Relaxed structures: BaHfN2

In BaHfN2, every Ba atom was replaced by Ca or Sr. Each began in the structure of BaHfN2, and the atoms and the lattice relaxed within its symmetry.

BaHfN2 (P4/nmm), relaxed in mBEEF (VASP):
{"group": "P4/nmm", "origin": 2, "cell": {"a": 4.106, "c": 8.41}, "sites": [["Ba", "2c", 0.25, 0.25, 0.6512], ["Hf", "2c", 0.25, 0.25, 0.0854], ["N", "2a", 0.25, 0.75, 0], ["N", "2c", 0.25, 0.25, 0.3191]]}

BaHfN2 (P4/nmm), relaxed in r2SCAN+SOC (our DFT code):
{"group": "P4/nmm", "origin": 2, "cell": {"a": 4.13, "c": 8.393}, "sites": [["Ba", "2c", 0.25, 0.25, 0.6515], ["Hf", "2c", 0.25, 0.25, 0.0855], ["N", "2a", 0.25, 0.75, 0], ["N", "2c", 0.25, 0.25, 0.3208]]}

BaHfN2 (P4/nmm), relaxed in B3PW91 (VASP):
{"group": "P4/nmm", "origin": 2, "cell": {"a": 4.116, "c": 8.42}, "sites": [["Ba", "2c", 0.25, 0.25, 0.6506], ["Hf", "2c", 0.25, 0.25, 0.0859], ["N", "2a", 0.25, 0.75, 0], ["N", "2c", 0.25, 0.25, 0.3204]]}

BaHfN2 (P4/nmm), relaxed in optB88-vdW (CP2K):
{"group": "P4/nmm", "origin": 2, "cell": {"a": 4.15, "c": 8.431}, "sites": [["Ba", "2c", 0.25, 0.25, 0.6531], ["Hf", "2c", 0.25, 0.25, 0.0849], ["N", "2a", 0.25, 0.75, 0], ["N", "2c", 0.25, 0.25, 0.3197]]}

CaHfN2 (P4/nmm), relaxed in r2SCAN (our DFT code):
{"group": "P4/nmm", "origin": 2, "cell": {"a": 3.932, "c": 8.127}, "sites": [["Ca", "2c", 0.25, 0.25, 0.6293], ["Hf", "2c", 0.25, 0.25, 0.0991], ["N", "2a", 0.25, 0.75, 0], ["N", "2c", 0.25, 0.25, 0.3459]]}

CaHfN2 (P4/nmm), relaxed in mBEEF (VASP):
{"group": "P4/nmm", "origin": 2, "cell": {"a": 3.909, "c": 8.169}, "sites": [["Ca", "2c", 0.25, 0.25, 0.6306], ["Hf", "2c", 0.25, 0.25, 0.098], ["N", "2a", 0.25, 0.75, 0], ["N", "2c", 0.25, 0.25, 0.342]]}

CaHfN2 (P4/nmm), relaxed in r2SCAN+SOC (our DFT code):
{"group": "P4/nmm", "origin": 2, "cell": {"a": 3.929, "c": 8.123}, "sites": [["Ca", "2c", 0.25, 0.25, 0.6294], ["Hf", "2c", 0.25, 0.25, 0.0991], ["N", "2a", 0.25, 0.75, 0], ["N", "2c", 0.25, 0.25, 0.3458]]}

CaHfN2 (P4/nmm), relaxed in B3PW91 (VASP):
{"group": "P4/nmm", "origin": 2, "cell": {"a": 3.924, "c": 8.153}, "sites": [["Ca", "2c", 0.25, 0.25, 0.6286], ["Hf", "2c", 0.25, 0.25, 0.0989], ["N", "2a", 0.25, 0.75, 0], ["N", "2c", 0.25, 0.25, 0.3446]]}

CaHfN2 (P4/nmm), relaxed in HSE06 (our DFT code):
{"group": "P4/nmm", "origin": 2, "cell": {"a": 3.928, "c": 8.157}, "sites": [["Ca", "2c", 0.25, 0.25, 0.6282], ["Hf", "2c", 0.25, 0.25, 0.0995], ["N", "2a", 0.25, 0.75, 0], ["N", "2c", 0.25, 0.25, 0.3455]]}

CaHfN2 (P4/nmm), relaxed in optB88-vdW (CP2K):
{"group": "P4/nmm", "origin": 2, "cell": {"a": 3.931, "c": 8.145}, "sites": [["Ca", "2c", 0.25, 0.25, 0.63], ["Hf", "2c", 0.25, 0.25, 0.0993], ["N", "2a", 0.25, 0.75, 0], ["N", "2c", 0.25, 0.25, 0.3456]]}

SrHfN2 (P4/nmm), relaxed in mBEEF (VASP):
{"group": "P4/nmm", "origin": 2, "cell": {"a": 4.01, "c": 8.217}, "sites": [["Hf", "2c", 0.25, 0.25, 0.0922], ["N", "2a", 0.25, 0.75, 0], ["N", "2c", 0.25, 0.25, 0.3327], ["Sr", "2c", 0.25, 0.25, 0.6432]]}

SrHfN2 (P4/nmm), relaxed in r2SCAN+SOC (our DFT code):
{"group": "P4/nmm", "origin": 2, "cell": {"a": 4.025, "c": 8.213}, "sites": [["Hf", "2c", 0.25, 0.25, 0.0927], ["N", "2a", 0.25, 0.75, 0], ["N", "2c", 0.25, 0.25, 0.3348], ["Sr", "2c", 0.25, 0.25, 0.6428]]}

SrHfN2 (P4/nmm), relaxed in HSE06 (our DFT code):
{"group": "P4/nmm", "origin": 2, "cell": {"a": 4.021, "c": 8.244}, "sites": [["Hf", "2c", 0.25, 0.25, 0.0935], ["N", "2a", 0.25, 0.75, 0], ["N", "2c", 0.25, 0.25, 0.335], ["Sr", "2c", 0.25, 0.25, 0.6411]]}

SrHfN2 (P4/nmm), relaxed in optB88-vdW (CP2K):
{"group": "P4/nmm", "origin": 2, "cell": {"a": 4.033, "c": 8.232}, "sites": [["Hf", "2c", 0.25, 0.25, 0.0928], ["N", "2a", 0.25, 0.75, 0], ["N", "2c", 0.25, 0.25, 0.3348], ["Sr", "2c", 0.25, 0.25, 0.6434]]}

SrHfN2 (P4/nmm), held on the lattice of BaHfN2, relaxed in r2SCAN (our DFT code):
{"group": "P4/nmm", "origin": 2, "cell": {"a": 4.132, "c": 8.395}, "sites": [["Hf", "2c", 0.25, 0.25, 0.0902], ["N", "2a", 0.25, 0.75, 0], ["N", "2c", 0.25, 0.25, 0.3294], ["Sr", "2c", 0.25, 0.25, 0.6415]]}

SrHfN2 (P4/nmm), held on the lattice of BaHfN2, relaxed in PBEsol (our DFT code):
{"group": "P4/nmm", "origin": 2, "cell": {"a": 4.106, "c": 8.305}, "sites": [["Hf", "2c", 0.25, 0.25, 0.0901], ["N", "2a", 0.25, 0.75, 0], ["N", "2c", 0.25, 0.25, 0.3315], ["Sr", "2c", 0.25, 0.25, 0.6417]]}

SrHfN2 (P4/nmm), held on the lattice of BaHfN2, relaxed in mBEEF (VASP):
{"group": "P4/nmm", "origin": 2, "cell": {"a": 4.106, "c": 8.409}, "sites": [["Hf", "2c", 0.25, 0.25, 0.0898], ["N", "2a", 0.25, 0.75, 0], ["N", "2c", 0.25, 0.25, 0.3269], ["Sr", "2c", 0.25, 0.25, 0.6428]]}

SrHfN2 (P4/nmm), held on the lattice of BaHfN2, relaxed in r2SCAN+SOC (our DFT code):
{"group": "P4/nmm", "origin": 2, "cell": {"a": 4.13, "c": 8.393}, "sites": [["Hf", "2c", 0.25, 0.25, 0.0902], ["N", "2a", 0.25, 0.75, 0], ["N", "2c", 0.25, 0.25, 0.3293], ["Sr", "2c", 0.25, 0.25, 0.6417]]}

SrHfN2 (P4/nmm), held on the lattice of BaHfN2, relaxed in HSE06 (our DFT code):
{"group": "P4/nmm", "origin": 2, "cell": {"a": 4.123, "c": 8.412}, "sites": [["Hf", "2c", 0.25, 0.25, 0.091], ["N", "2a", 0.25, 0.75, 0], ["N", "2c", 0.25, 0.25, 0.3299], ["Sr", "2c", 0.25, 0.25, 0.64]]}

SrHfN2 (P4/nmm), held on the lattice of BaHfN2, relaxed in optB88-vdW (CP2K):
{"group": "P4/nmm", "origin": 2, "cell": {"a": 4.15, "c": 8.432}, "sites": [["Hf", "2c", 0.25, 0.25, 0.0901], ["N", "2a", 0.25, 0.75, 0], ["N", "2c", 0.25, 0.25, 0.3288], ["Sr", "2c", 0.25, 0.25, 0.6423]]}
